Crystal record: AlAsS2Se2 (P-4)

This crystal was built from AlPS2Se2 (P-4; itself made from AlPS4 by substitution) by replacing P by As.

Structure relaxed by PBE+D3(BJ) in the program GPAW. Also run on that structure: the hybrid HSE06 (VASP) and r2SCAN+D3(BJ) (VASP). Relaxed separately: the machine-learned potential PET-MAD-S 1.6+D3(BJ).

Computing times, on virtual CPUs of a shared server
Method | k-points | One run
PBE+D3(BJ) (GPAW) | 4×4×3 | 74 s on 2 CPUs
r2SCAN+D3(BJ) (VASP) | 4×4×3 | not given
HSE06 (VASP) | 2×2×2 | not given
PET-MAD-S 1.6+D3(BJ) | n/a | under 1 s on 1 CPU
One run is the wall time to compute the 12-atom cell from scratch, at fixed geometry with those k-points, plus any analysis of its bands, orbitals and charges, which differs between methods.

The formation energy's elemental references include the S8 molecule.

Property | Method and value
Band gap (eV) | PBE+D3(BJ) gives 1.15, HSE06 gives 2.01, r2SCAN+D3(BJ) gives 1.40
Formation energy (eV/atom) | PBE+D3(BJ) gives −0.376, PET-MAD-S 1.6+D3(BJ) gives −0.490
Volume per atom (Å³) | PBE+D3(BJ) gives 25.88, PET-MAD-S 1.6+D3(BJ) gives 26.80
Bulk modulus (GPa) | PET-MAD-S 1.6+D3(BJ) gives 19
Harmonic-mean electron mass (m_e) | PBE+D3(BJ) gives 0.719
Harmonic-mean hole mass (m_e) | PBE+D3(BJ) gives 0.64

In PBE+D3(BJ) the gap is direct; the valence edge is mainly S p and Se p; the conduction edge is mainly Se p, As s and S p.

At 0 K, PET-MAD-S 1.6+D3(BJ) finds no imaginary vibration in a supercell of 48 atoms.

Tetragonal, P-4 (No. 81), with a = 6.102 Å, c = 8.342 Å
Al 2f (1/2, 1/2, 0.266)
As 2g (0, 1/2, 0.256)
S 4h (0.239, 0.307, 0.402)
Se 4h (0.252, 0.710, 0.101)

Al has 2 S at 2.28 and 2 Se at 2.42 Å; As has 2 S at 2.23 and 2 Se at 2.38 Å.